Relaxed structures from a DFT study of interstitial Cu in CdS (F-43m)

They can include metastable forms and reference structures, such as a clean host or a free molecule. Learned potentials proposed many of the starting structures, and made any amorphous part.

A periodic cell (Cd27CuS27, charge +1), relaxed in r2SCAN:
55
Lattice="-8.8163 0 8.8163 0 8.8163 8.8163 -8.8163 8.8163 0" pbc="T T T"
Cd -0.024 0.025 0.028
Cd -5.903 5.903 0.033
Cd -2.904 0.021 2.902
Cd -5.873 2.943 2.945
Cd -8.784 5.875 2.927
Cd -2.943 5.876 2.947
Cd -5.879 8.784 2.928
S -4.406 4.4 4.408
S -7.342 7.335 4.412
S -10.278 10.279 4.41
Cd -5.899 0.028 5.903
Cd -8.782 2.921 5.881
Cd -2.943 2.944 5.873
Cd -11.553 5.895 5.882
Cd -5.872 5.875 5.876
Cd -0.03 5.901 5.905
Cd -8.808 8.806 5.865
Cd -2.921 8.785 5.884
Cd -5.893 11.549 5.888
S -7.34 4.399 7.346
S -4.405 7.335 7.347
S -13.213 10.274 7.34
S -10.28 13.207 7.34
S -10.26 7.377 7.39
S -7.383 10.251 7.386
Cd -11.731 2.924 8.818
Cd -5.876 2.923 8.789
Cd -8.804 5.863 8.806
Cd -2.924 5.876 8.789
Cd -11.768 8.842 8.845
Cd -5.862 8.807 8.807
Cd -8.84 11.768 8.842
S -10.283 4.406 10.285
S -13.215 7.331 10.285
S -7.386 7.38 10.262
S -16.147 10.283 10.295
S -10.3 10.297 10.303
S -4.409 10.28 10.281
S -13.203 13.197 10.25
S -7.336 13.208 10.284
S -10.288 16.138 10.294
Cd -5.882 5.898 11.556
Cd -8.822 2.922 11.728
Cd -8.842 8.845 11.768
Cd -11.771 11.77 11.776
S -10.277 7.332 13.218
S -13.202 10.232 13.21
S -7.335 10.272 13.218
S -10.241 13.194 13.21
S -16.102 13.256 13.273
S -13.26 16.102 13.265
Cu -14.258 14.262 14.259
S -13.272 13.258 16.103
S -10.289 10.284 16.154
S -16.179 16.173 16.182

A periodic cell (Cd27CuS27, charge -1), relaxed in r2SCAN:
55
Lattice="-8.8163 0 8.8163 0 8.8163 8.8163 -8.8163 8.8163 0" pbc="T T T"
Cd -5.875 2.943 2.94
Cd -8.808 5.884 2.935
S -4.407 4.41 4.409
S -7.341 7.347 4.408
S -10.29 10.284 4.408
Cd -8.83 8.808 5.841
Cd -8.81 2.939 5.873
Cd -2.938 2.945 5.876
Cd -11.677 5.925 5.943
Cd -5.878 5.885 5.878
Cd -5.978 11.658 5.986
S -7.34 4.402 7.347
S -4.404 7.346 7.344
S -13.224 10.282 7.338
S -10.284 13.224 7.342
S -10.261 7.363 7.383
S -7.403 10.223 7.405
Cd -8.815 0.009 8.816
Cd -8.819 5.836 8.816
Cd -14.692 5.881 8.813
Cd -2.932 5.885 8.813
Cd -11.794 8.819 8.817
Cd -5.835 8.814 8.826
Cd -14.686 11.754 8.818
Cd -8.825 11.797 8.827
Cd -2.942 11.757 8.813
S -10.287 4.398 10.294
S -13.227 7.343 10.293
S -7.39 7.375 10.251
S -10.261 10.249 10.262
S -16.159 10.285 10.287
S -4.401 10.282 10.296
S -13.216 13.224 10.287
S -7.337 13.222 10.288
S -10.28 16.163 10.284
Cd -5.951 5.947 11.665
Cd -11.681 11.707 11.689
Cd -11.753 5.885 11.756
Cd -14.686 8.833 11.763
Cd -8.819 8.825 11.795
Cd -17.622 11.757 11.764
Cd -11.756 17.622 11.763
S -10.285 7.343 13.231
S -13.229 10.317 13.234
S -7.332 10.28 13.228
S -16.135 13.214 13.237
Cu -13.283 13.22 13.25
S -10.273 13.222 13.218
S -13.222 16.117 13.225
Cd -11.759 8.831 14.687
Cd -17.622 14.695 14.693
Cd -14.685 17.619 14.689
S -10.283 10.286 16.162
S -13.235 13.212 16.151
S -16.163 16.163 16.166

A periodic cell (Cd27CuS27, charge -1, atomic moments summing to 1.1 μB), relaxed in r2SCAN:
55
Lattice="-8.8163 0 8.8163 0 8.8163 8.8163 -8.8163 8.8163 0" pbc="T T T"
Cd -2.849 0.126 2.844
Cd -5.857 2.949 2.912
Cd -2.916 5.843 2.93
Cd -8.713 5.917 2.858
S -4.401 4.395 4.405
S -7.324 7.356 4.414
S -10.217 10.33 4.39
Cd -8.92 8.718 5.849
Cd -5.847 0.074 5.862
Cd -8.743 2.947 5.873
Cd -2.907 2.956 5.864
Cd -5.859 5.882 5.875
Cd -6.069 11.283 6.085
S -4.401 7.356 7.349
S -13.177 10.297 7.344
S -10.223 13.209 7.324
S -7.333 4.433 7.355
S -10.384 7.304 7.365
S -7.579 10.075 7.561
Cd -2.843 5.923 8.741
Cd -8.757 0.034 8.776
Cd -5.843 2.963 8.774
Cd -8.842 5.883 8.801
Cd -5.868 8.727 8.904
Cd -11.747 8.864 8.881
Cd -8.959 11.743 8.963
S -13.178 13.285 10.137
S -4.396 10.322 10.209
S -7.31 13.205 10.225
S -10.223 16.198 10.249
S -10.272 4.365 10.267
S -13.206 7.279 10.254
S -7.415 7.32 10.348
S -16.092 10.279 10.258
S -10.476 10.385 10.468
Cd -5.765 5.961 11.667
Cd -14.666 8.757 11.704
Cd -17.546 11.775 11.71
Cd -8.896 8.878 11.755
Cd -11.976 12.006 11.999
S -10.243 7.279 13.221
S -7.331 10.288 13.183
S -10.094 13.264 13.189
S -13.17 16.349 13.151
S -13.264 10.155 13.286
S -16.066 13.143 13.301
Cu -13.819 13.315 13.741
Cd -11.703 14.73 14.524
Cd -11.689 8.754 14.693
Cd -17.552 14.678 14.692
S -13.304 13.14 16.045
S -10.245 10.281 16.118
S -16.104 16.183 16.128
Cd -11.727 11.78 17.541
Cd -14.666 14.668 17.561

A periodic cell (Cd27CuS27, atomic moments summing to 0.6 μB), relaxed in r2SCAN:
55
Lattice="-8.8163 0 8.8163 0 8.8163 8.8163 -8.8163 8.8163 0" pbc="T T T"
Cd -5.874 2.946 2.941
Cd -8.806 5.888 2.933
S -4.407 4.408 4.409
S -7.336 7.35 4.405
S -10.288 10.285 4.405
Cd -8.831 8.805 5.839
Cd -8.807 2.935 5.878
Cd -2.939 2.947 5.874
Cd -5.875 5.885 5.874
Cd -11.662 5.939 5.95
Cd -5.997 11.637 6.009
S -7.335 4.401 7.345
S -4.4 7.345 7.341
S -13.224 10.28 7.336
S -10.283 13.224 7.339
S -10.255 7.369 7.391
S -7.415 10.213 7.416
Cd -8.814 0.004 8.816
Cd -8.822 5.831 8.813
Cd -14.691 5.883 8.81
Cd -2.93 5.885 8.813
Cd -11.794 8.821 8.819
Cd -5.832 8.813 8.826
Cd -14.686 11.752 8.816
Cd -8.831 11.797 8.833
S -7.403 7.385 10.239
S -10.287 4.395 10.297
S -13.228 7.343 10.295
S -16.158 10.285 10.285
S -10.265 10.251 10.264
S -4.398 10.283 10.296
S -13.222 13.226 10.312
S -7.336 13.223 10.287
S -10.281 16.159 10.287
Cd -5.964 5.968 11.644
Cd -11.674 11.71 11.686
Cd -11.755 5.884 11.758
Cd -14.686 8.841 11.761
Cd -8.823 8.827 11.796
Cd -17.617 11.756 11.76
Cd -11.753 17.62 11.759
S -10.284 7.339 13.234
S -13.23 10.348 13.238
S -7.332 10.278 13.229
S -16.096 13.213 13.232
S -10.291 13.223 13.225
S -13.222 16.091 13.221
Cu -13.313 13.217 13.263
Cd -11.755 8.833 14.689
Cd -17.617 14.694 14.692
Cd -14.686 17.616 14.689
S -13.232 13.21 16.119
S -10.281 10.285 16.162
S -16.159 16.159 16.163
Cd -11.754 11.756 17.626

A periodic cell (Cd27CuS27, charge +2, atomic moments summing to 0.8 μB), relaxed in r2SCAN:
55
Lattice="-8.8163 0 8.8163 0 8.8163 8.8163 -8.8163 8.8163 0" pbc="T T T"
Cd -0.022 0.028 0.026
Cd -5.914 5.915 0.049
Cd -2.888 0.035 2.886
Cd -5.873 2.946 2.947
Cd -8.787 5.877 2.934
Cd -2.945 5.879 2.95
Cd -5.882 8.787 2.932
S -4.407 4.399 4.409
S -7.345 7.334 4.415
S -10.278 10.279 4.413
Cd -5.898 0.033 5.9
Cd -8.78 2.921 5.881
Cd -2.945 2.947 5.874
Cd -11.534 5.896 5.874
Cd -5.873 5.877 5.877
Cd -0.047 5.915 5.915
Cd -8.809 8.809 5.866
Cd -2.925 8.79 5.885
Cd -5.89 11.543 5.885
S -7.339 4.396 7.344
S -4.406 7.333 7.348
S -13.212 10.269 7.338
S -10.282 13.205 7.343
S -10.258 7.375 7.391
S -7.381 10.252 7.386
Cd -11.723 2.924 8.824
Cd -5.877 2.922 8.785
Cd -8.799 5.861 8.803
Cd -2.928 5.876 8.791
Cd -11.77 8.842 8.842
Cd -5.859 8.806 8.807
Cd -8.838 11.772 8.842
S -13.202 13.184 10.247
S -10.283 4.41 10.284
S -13.215 7.333 10.288
S -7.386 7.377 10.259
S -16.148 10.283 10.297
S -10.293 10.287 10.297
S -4.41 10.281 10.28
S -7.339 13.206 10.288
S -10.287 16.133 10.293
Cd -5.874 5.895 11.536
Cd -8.826 2.921 11.718
Cd -8.839 8.842 11.772
Cd -11.763 11.758 11.767
S -10.283 7.334 13.218
S -13.202 10.232 13.208
S -7.333 10.269 13.216
S -10.241 13.183 13.207
S -16.1 13.272 13.285
S -13.264 16.075 13.268
Cu -14.272 14.265 14.274
S -13.282 13.272 16.101
S -10.291 10.284 16.154
S -16.177 16.176 16.181

A periodic cell (Cd27CuS27, charge +2, atomic moments summing to 0.8 μB), relaxed in r2SCAN:
55
Lattice="-8.8163 0 8.8163 0 8.8163 8.8163 -8.8163 8.8163 0" pbc="T T T"
Cd -5.844 2.974 2.967
Cd -8.776 5.885 2.98
Cd -8.799 11.774 2.98
Cd -11.762 8.85 3.086
S -4.375 4.419 4.445
S -7.329 7.364 4.438
S -10.251 10.298 4.452
Cd -8.743 3.013 5.849
Cd -11.73 5.911 5.919
Cd -5.86 5.895 5.879
Cd -14.674 8.837 5.921
Cd -8.807 8.827 5.92
Cd -11.745 11.752 5.908
Cd -5.867 11.779 5.912
Cd -8.791 14.687 5.899
S -7.316 4.428 7.378
S -10.264 7.354 7.382
S -4.321 7.418 7.441
S -13.205 10.284 7.38
S -7.338 10.301 7.364
S -10.246 13.197 7.358
Cu -2.727 8.7 8.676
Cd -11.735 3.07 8.845
Cd -8.801 5.907 8.842
Cd -17.472 8.819 8.841
Cd -11.734 8.833 8.847
Cd -14.68 11.751 8.83
Cd -11.752 14.532 8.838
Cd -14.659 5.893 8.858
Cd -5.96 8.856 8.867
Cd -8.795 11.757 8.857
S -10.241 4.423 10.326
S -7.328 7.337 10.327
S -13.198 7.351 10.315
S -16.138 10.304 10.333
S -10.261 10.284 10.318
S -4.335 10.262 10.274
S -13.242 13.201 10.337
S -7.328 13.232 10.317
S -10.345 16.213 10.264
Cd -11.735 5.892 11.766
Cd -14.669 8.823 11.766
Cd -8.787 8.837 11.774
Cd -11.726 11.761 11.767
Cd -14.687 14.704 11.803
S -10.239 7.325 13.229
S -13.236 10.317 13.226
S -10.278 13.238 13.246
S -7.315 10.293 13.251
S -16.143 13.219 13.254
S -13.224 16.154 13.274
Cd -11.732 8.839 14.541
S -10.32 10.234 16.232
S -13.216 13.246 16.175
S -16.127 16.135 16.177

A periodic cell (Cd27CuS27, charge +1), relaxed in r2SCAN:
55
Lattice="-8.8163 0 8.8163 0 8.8163 8.8163 -8.8163 8.8163 0" pbc="T T T"
Cd -3.147 5.909 2.944
Cd -8.819 11.51 2.93
Cd -8.832 5.873 2.962
Cd -5.893 8.801 2.976
S -4.447 4.388 4.447
S -7.356 7.328 4.43
S -10.321 10.221 4.456
Cd -5.874 0.019 5.883
Cd -8.828 2.943 5.888
Cd -2.947 2.942 5.886
Cd -11.755 5.864 5.893
Cd -5.906 5.878 5.917
Cd -8.82 8.782 5.917
Cd -2.963 8.834 5.905
Cd -5.89 11.733 5.912
Cd -8.831 14.73 6.08
S -7.362 4.386 7.37
S -10.3 7.317 7.374
S -4.397 7.333 7.35
S -13.225 10.284 7.353
S -7.368 10.282 7.362
S -10.321 13.2 7.393
Cd -5.868 2.945 8.815
Cd -8.794 5.895 8.81
Cd -11.75 8.833 8.803
Cd -5.855 8.84 8.807
Cd -0.044 8.794 8.836
Cd -2.983 11.733 8.827
Cd -8.832 11.752 8.848
Cd -5.9 14.669 8.841
Cd -11.786 14.688 8.857
S -13.265 7.378 10.254
S -7.326 7.355 10.282
S -16.134 10.229 10.255
S -10.305 10.276 10.301
S -4.41 10.282 10.323
S -13.242 13.201 10.313
S -7.364 13.213 10.308
S -10.305 16.143 10.312
S -10.264 4.43 10.356
Cd -8.79 8.854 11.733
Cd -5.859 5.896 11.753
Cd -11.758 11.759 11.772
Cd -5.907 11.755 11.773
Cd -11.791 17.595 11.78
Cu -9.286 5.323 12.23
S -10.258 7.287 13.194
S -13.239 10.278 13.237
S -7.358 10.278 13.249
S -16.234 13.243 13.204
S -10.296 13.209 13.244
S -13.243 16.134 13.263
S -10.297 10.279 16.184
S -13.241 13.211 16.179
S -16.135 16.19 16.21

A periodic cell (Cd27CuS27, charge +1), relaxed in r2SCAN:
55
Lattice="-8.8163 0 8.8163 0 8.8163 8.8163 -8.8163 8.8163 0" pbc="T T T"
Cd -2.921 2.918 0.067
Cd -5.951 5.918 0.063
Cd -0.027 2.936 2.942
Cd -5.936 8.787 2.936
Cd -2.942 0.025 2.951
Cd -5.884 2.93 2.968
Cd -8.836 5.883 2.956
Cd -2.953 5.859 2.957
S -4.413 4.388 4.424
S -7.365 7.319 4.443
S -10.288 10.28 4.423
Cd -5.897 0.014 5.898
Cd -8.784 2.905 5.915
Cd -5.877 5.85 5.896
Cd -0.04 5.886 5.885
Cd -11.76 6.043 5.893
Cd -8.827 8.829 5.886
Cd -2.93 8.755 5.895
Cd -11.757 11.751 5.893
Cd -6.053 11.811 5.916
S -7.358 4.397 7.362
S -4.421 7.33 7.356
S -10.266 7.36 7.387
S -13.234 10.275 7.357
S -7.358 10.262 7.374
S -10.291 13.212 7.361
Cd -5.898 2.921 8.813
Cd -8.801 5.878 8.837
Cd -2.946 5.874 8.81
Cd -11.784 8.814 8.82
Cd -5.862 8.812 8.832
Cd -8.828 11.752 8.816
Cd -8.833 17.608 8.847
S -10.283 4.412 10.297
S -13.234 7.337 10.309
S -7.34 7.343 10.289
S -10.271 10.245 10.271
S -16.178 10.275 10.301
S -4.421 10.28 10.303
S -13.257 13.227 10.266
S -7.373 13.2 10.319
S -10.312 16.139 10.315
Cd -11.763 11.735 11.6
Cd -5.878 5.885 11.754
Cd -8.807 8.802 11.758
S -10.292 7.336 13.212
S -7.361 10.269 13.232
S -16.205 13.253 13.203
S -13.255 16.186 13.218
S -13.195 10.312 13.267
S -10.374 13.147 13.301
Cu -12.191 12.047 14.395
S -10.309 10.268 16.174
S -13.184 13.195 16.159
S -16.18 16.149 16.167

A periodic cell (Cd64CuS64, charge +1), relaxed in r2SCAN:
129
Lattice="-11.755 0 11.755 0 11.755 11.755 -11.755 11.755 0" pbc="T T T"
Cd -0.021 0.023 0.021
Cd -2.944 2.946 0.008
Cd -5.857 5.862 0.003
Cd -8.844 8.845 0.053
Cd -2.943 0.01 2.943
Cd -5.879 2.947 2.94
Cd -0.008 2.946 2.944
Cd -8.817 5.883 2.949
Cd -2.943 5.883 2.941
Cd -11.758 8.827 2.945
Cd -8.827 11.759 2.946
Cd -5.882 8.819 2.95
S -4.41 4.411 4.41
S -7.349 7.348 4.412
S -10.288 10.286 4.413
S -13.229 13.228 4.415
Cd -5.85 0.016 5.848
Cd -2.942 2.947 5.878
Cd -8.817 2.953 5.881
Cd -11.749 5.88 5.879
Cd -5.88 5.883 5.879
Cd -0.006 5.86 5.854
Cd -14.662 8.823 5.862
Cd -8.819 8.82 5.882
Cd -2.951 8.819 5.881
Cd -11.757 11.757 5.877
Cd -5.88 11.751 5.88
Cd -8.823 14.663 5.862
S -7.348 4.411 7.348
S -10.288 7.348 7.349
S -4.412 7.348 7.348
S -7.349 10.286 7.349
S -13.215 16.176 7.35
S -13.224 10.288 7.351
S -16.174 13.217 7.351
S -10.289 13.222 7.35
Cd -8.844 0.055 8.844
Cd -11.757 2.947 8.826
Cd -5.882 2.953 8.816
Cd -14.661 5.863 8.823
Cd -8.818 5.884 8.818
Cd -2.95 5.883 8.816
Cd -17.43 8.84 8.83
Cd -11.751 8.82 8.817
Cd -5.882 8.82 8.818
Cd -0.053 8.845 8.844
Cd -14.674 11.774 8.81
Cd -8.818 11.752 8.817
Cd -2.945 11.759 8.827
Cd -11.774 14.675 8.809
Cd -5.862 14.663 8.824
Cd -8.838 17.431 8.834
S -10.287 4.411 10.288
S -13.223 7.35 10.29
S -7.348 7.348 10.288
S -16.131 10.33 10.331
S -10.289 10.288 10.289
S -4.412 10.286 10.289
S -19.1 13.233 10.291
S -13.231 13.23 10.296
S -7.35 13.222 10.29
S -10.331 16.128 10.33
S -16.162 16.162 10.283
S -13.234 19.1 10.291
Cd -5.879 5.88 11.748
Cd -8.826 2.947 11.758
Cd -11.755 5.878 11.756
Cd -14.673 8.812 11.772
Cd -8.817 8.82 11.75
Cd -2.946 8.827 11.758
Cd -17.651 11.784 11.783
Cd -11.755 11.758 11.754
Cd -5.876 11.757 11.756
Cd -14.701 14.703 11.762
Cd -8.81 14.675 11.772
Cd -11.782 17.651 11.782
S -13.228 4.415 13.229
S -10.288 7.35 13.224
S -16.175 7.351 13.216
S -19.102 10.29 13.234
S -13.23 10.297 13.229
S -7.35 10.288 13.225
S -22.044 13.232 13.233
S -16.166 13.234 13.235
S -10.297 13.23 13.229
S -4.415 13.228 13.229
S -19.097 16.157 13.217
S -13.236 16.165 13.236
S -7.35 16.176 13.214
S -16.158 19.096 13.218
S -10.291 19.1 13.234
S -13.232 22.043 13.233
Cd -8.822 5.864 14.661
Cd -11.772 8.813 14.671
Cd -5.862 8.823 14.662
Cd -14.701 11.765 14.701
Cd -8.811 11.774 14.671
Cd -17.635 14.704 14.703
Cd -11.763 14.703 14.701
Cd -14.703 17.636 14.703
S -10.331 10.331 16.13
S -19.082 19.081 16.126
S -13.217 7.352 16.174
S -16.163 10.283 16.163
S -19.098 13.216 16.158
S -13.235 13.235 16.166
S -7.352 13.218 16.173
S -22.027 16.168 16.169
S -16.173 16.172 16.174
S -10.283 16.162 16.162
S -13.217 19.096 16.158
S -16.167 22.026 16.168
Cd -8.831 8.841 17.429
Cd -14.703 14.704 17.636
Cd -17.638 17.638 17.639
Cd -11.783 11.784 17.651
S -13.234 10.289 19.102
S -16.157 13.215 19.099
S -10.29 13.233 19.101
S -19.083 16.122 19.085
S -13.216 16.156 19.098
S -21.989 19.145 19.147
S -16.124 19.08 19.084
S -19.144 21.991 19.145
Cu -20.154 20.159 20.152
S -13.233 13.232 22.045
S -16.168 16.168 22.029
S -19.148 19.145 21.988
S -22.05 22.049 22.05

A periodic cell (Cd27CuS27, charge +1), relaxed in r2SCAN:
55
Lattice="-8.8163 0 8.8163 0 8.8163 8.8163 -8.8163 8.8163 0" pbc="T T T"
Cd -0.021 0.029 0.026
Cd -2.939 2.941 0.009
Cd -5.883 5.881 0.11
Cd -2.92 0.028 2.923
Cd -0.011 2.938 2.937
Cd -8.81 5.88 2.949
Cd -2.943 5.878 2.949
Cd -5.88 8.809 2.947
Cd -5.877 2.946 2.95
S -4.409 4.405 4.413
S -7.347 7.341 4.412
S -10.282 10.282 4.425
Cd -5.874 0.102 5.877
Cd -8.808 2.946 5.883
Cd -2.947 2.949 5.878
Cd -11.648 5.872 5.877
Cd -5.878 5.883 5.879
Cd -0.111 5.887 5.887
Cd -8.813 8.805 5.879
Cd -2.945 8.812 5.883
Cd -5.883 11.635 5.88
S -7.345 4.405 7.347
S -4.41 7.342 7.349
S -10.277 7.35 7.365
S -13.213 10.292 7.363
S -7.364 10.261 7.366
S -10.298 13.207 7.365
Cd -5.882 2.95 8.81
Cd -8.81 5.876 8.809
Cd -2.949 5.883 8.813
Cd -11.75 8.825 8.82
Cd -5.876 8.808 8.813
Cd -8.822 11.753 8.821
S -10.286 4.41 10.288
S -13.207 7.355 10.299
S -7.364 7.354 10.276
S -16.153 10.286 10.295
S -10.287 10.282 10.285
S -4.419 10.281 10.287
S -13.216 13.208 10.278
S -7.36 13.203 10.3
S -10.286 16.148 10.292
Cd -5.882 5.882 11.651
Cd -8.823 8.829 11.747
Cd -11.753 11.754 11.749
S -10.295 7.36 13.211
S -13.21 10.267 13.213
S -7.36 10.289 13.214
S -10.273 13.2 13.214
S -16.107 13.272 13.291
S -13.272 16.101 13.278
Cu -14.705 14.706 14.69
S -13.285 13.268 16.109
S -16.118 16.113 16.125
S -10.289 10.285 16.159

A periodic cell (Cd27CuS27, charge +1), relaxed in r2SCAN:
55
Lattice="-8.8163 0 8.8163 0 8.8163 8.8163 -8.8163 8.8163 0" pbc="T T T"
Cu -6.131 6.135 2.627
S -4.421 4.406 4.381
S -7.293 7.268 4.353
S -10.274 10.262 4.384
Cd -0.01 5.855 5.849
Cd -5.862 5.838 5.939
Cd -8.827 8.836 5.881
Cd -2.939 8.8 5.89
Cd -11.745 11.735 5.859
Cd -5.888 11.752 5.865
S -10.273 7.327 7.338
S -13.233 10.264 7.329
S -7.33 10.258 7.347
S -10.281 13.202 7.34
S -7.356 4.378 7.35
S -4.404 7.327 7.351
Cd -8.809 5.868 8.813
Cd -5.879 8.781 8.824
Cd -0.015 8.811 8.808
Cd -11.715 8.855 8.764
Cd -8.833 11.722 8.786
Cd -2.943 11.748 8.816
Cd -14.682 11.753 8.806
Cd -11.766 14.663 8.807
S -10.279 4.388 10.268
S -13.255 7.286 10.312
S -7.345 7.318 10.283
S -16.18 10.286 10.256
S -10.279 10.267 10.294
S -4.408 10.262 10.269
S -13.224 13.202 10.285
S -7.32 13.249 10.34
S -10.316 16.159 10.261
Cd -8.81 2.946 11.744
Cd -8.801 8.791 11.743
Cd -14.682 8.942 11.742
Cd -11.761 11.75 11.749
Cd -14.691 14.682 11.749
Cd -11.68 5.857 11.767
Cd -2.956 8.81 11.751
Cd -5.865 11.675 11.765
Cd -8.98 14.686 11.773
S -10.279 7.346 13.226
S -13.206 10.281 13.245
S -7.362 10.264 13.224
S -16.16 13.208 13.215
S -13.227 16.146 13.215
S -10.316 13.186 13.257
Cd -5.885 8.801 14.666
Cd -8.821 11.732 14.701
Cd -11.773 14.705 14.695
S -13.218 13.195 16.145
S -16.197 16.166 16.127
S -10.296 10.271 16.164
Cd -14.712 14.691 17.486

A periodic cell (Cd27CuS27, charge +2, net moment 1 μB), relaxed in HSE06:
55
Lattice="-8.8163 0 8.8163 0 8.8163 8.8163 -8.8163 8.8163 0" pbc="T T T"
Cd -0.008 0.004 0.009
Cd -2.864 2.894 0.045
Cd -5.92 5.935 0.118
Cd -2.826 0.096 2.826
Cd -0.04 2.894 2.862
Cd -8.78 5.87 2.937
Cd -5.883 8.791 2.938
Cd -5.875 2.96 2.969
Cd -2.962 5.885 2.967
S -4.408 4.406 4.414
S -7.342 7.332 4.412
S -10.275 10.287 4.428
Cd -5.913 0.074 5.914
Cd -8.776 2.912 5.886
Cd -2.965 2.962 5.878
Cd -11.456 5.912 5.85
Cd -5.876 5.873 5.879
Cd -0.107 5.935 5.92
Cd -8.792 8.798 5.863
Cd -2.936 8.791 5.887
Cd -5.896 11.5 5.882
S -7.338 4.39 7.342
S -4.407 7.332 7.346
S -13.203 10.266 7.335
S -10.282 13.199 7.339
S -10.252 7.382 7.396
S -7.384 10.263 7.388
Cd -5.882 2.91 8.775
Cd -8.793 5.851 8.793
Cd -2.933 5.87 8.779
Cd -11.768 8.843 8.844
Cd -5.861 8.8 8.794
Cd -8.845 11.774 8.846
S -7.396 7.386 10.249
S -13.191 13.166 10.232
S -10.287 4.432 10.294
S -13.203 7.349 10.299
S -16.151 10.274 10.291
S -10.287 10.284 10.291
S -4.425 10.287 10.281
S -7.338 13.196 10.291
S -10.286 16.123 10.292
Cd -5.854 5.907 11.447
Cd -11.749 11.743 11.75
Cd -8.841 8.842 11.769
S -10.293 7.35 13.21
S -13.199 10.245 13.203
S -7.334 10.267 13.209
S -10.233 13.167 13.197
S -16.083 13.31 13.268
S -13.314 15.99 13.308
Cu -14.374 14.291 14.401
S -13.264 13.297 16.106
S -10.286 10.274 16.158
S -16.153 16.144 16.161

A periodic cell (Cd27CuS27, charge +1), relaxed in HSE06:
55
Lattice="-8.8163 0 8.8163 0 8.8163 8.8163 -8.8163 8.8163 0" pbc="T T T"
Cd -0.018 0.022 0.023
Cd -2.915 2.923 0.007
Cd -5.899 5.9 0.038
Cd -2.902 0.026 2.901
Cd -5.87 2.945 2.947
Cd -0.01 2.92 2.912
Cd -8.789 5.876 2.928
Cd -2.945 5.875 2.947
Cd -5.879 8.789 2.928
S -4.404 4.399 4.409
S -7.343 7.334 4.411
S -10.28 10.28 4.41
Cd -5.896 0.035 5.9
Cd -8.787 2.923 5.882
Cd -2.944 2.945 5.872
Cd -11.552 5.898 5.886
Cd -5.871 5.874 5.875
Cd -0.034 5.9 5.902
Cd -8.81 8.809 5.862
Cd -2.923 8.79 5.882
Cd -5.895 11.551 5.892
S -7.34 4.399 7.347
S -4.404 7.333 7.348
S -13.212 10.275 7.341
S -10.282 13.206 7.339
S -10.258 7.377 7.389
S -7.385 10.249 7.388
Cd -5.877 2.924 8.792
Cd -8.806 5.861 8.808
Cd -2.924 5.875 8.793
Cd -11.768 8.839 8.841
Cd -5.86 8.809 8.809
Cd -8.838 11.769 8.839
S -10.284 4.403 10.286
S -13.213 7.331 10.286
S -7.385 7.378 10.259
S -16.15 10.283 10.296
S -10.297 10.29 10.3
S -4.406 10.281 10.283
S -13.205 13.196 10.252
S -7.336 13.205 10.286
S -10.287 16.143 10.293
Cd -5.885 5.899 11.555
Cd -8.839 8.84 11.769
Cd -11.765 11.765 11.769
S -10.281 7.331 13.218
S -13.203 10.238 13.209
S -7.335 10.274 13.216
S -10.245 13.194 13.211
S -16.109 13.248 13.263
S -13.25 16.108 13.256
Cu -14.27 14.275 14.271
S -13.261 13.25 16.111
S -10.29 10.283 16.158
S -16.174 16.17 16.179

A periodic cell (Cd27CuS27, net moment 1 μB), relaxed in HSE06:
55
Lattice="-8.8163 0 8.8163 0 8.8163 8.8163 -8.8163 8.8163 0" pbc="T T T"
Cd -0.017 0.02 0.021
Cd -5.898 5.898 0.034
Cd -2.908 0.022 2.908
Cd -5.867 2.942 2.945
Cd -0.007 2.923 2.917
Cd -8.791 5.877 2.926
Cd -2.942 5.871 2.946
Cd -5.88 8.79 2.926
S -4.405 4.4 4.41
S -7.343 7.334 4.411
S -10.28 10.282 4.408
Cd -5.893 0.029 5.897
Cd -8.788 2.922 5.882
Cd -2.942 2.941 5.869
Cd -11.558 5.899 5.887
Cd -5.871 5.874 5.875
Cd -0.03 5.897 5.9
Cd -8.814 8.811 5.86
Cd -2.921 8.791 5.884
Cd -5.896 11.552 5.893
S -7.339 4.399 7.346
S -4.404 7.333 7.348
S -13.213 10.276 7.34
S -10.283 13.206 7.339
S -10.256 7.378 7.39
S -7.387 10.246 7.39
Cd -11.735 2.926 8.821
Cd -5.877 2.922 8.793
Cd -8.808 5.859 8.809
Cd -2.922 5.877 8.796
Cd -11.769 8.839 8.839
Cd -5.858 8.811 8.812
Cd -8.838 11.77 8.839
S -13.205 13.197 10.25
S -10.284 4.404 10.285
S -13.213 7.331 10.287
S -7.386 7.379 10.258
S -16.15 10.283 10.294
S -10.297 10.291 10.301
S -4.405 10.283 10.282
S -7.336 13.205 10.287
S -10.286 16.144 10.291
Cd -5.887 5.9 11.561
Cd -8.837 8.839 11.77
Cd -11.767 11.768 11.77
S -10.282 7.331 13.218
S -13.202 10.235 13.207
S -7.335 10.275 13.217
S -10.243 13.195 13.21
S -16.111 13.247 13.264
S -13.248 16.111 13.255
Cu -14.269 14.273 14.269
S -13.262 13.249 16.113
S -10.288 10.284 16.158
S -16.174 16.17 16.178
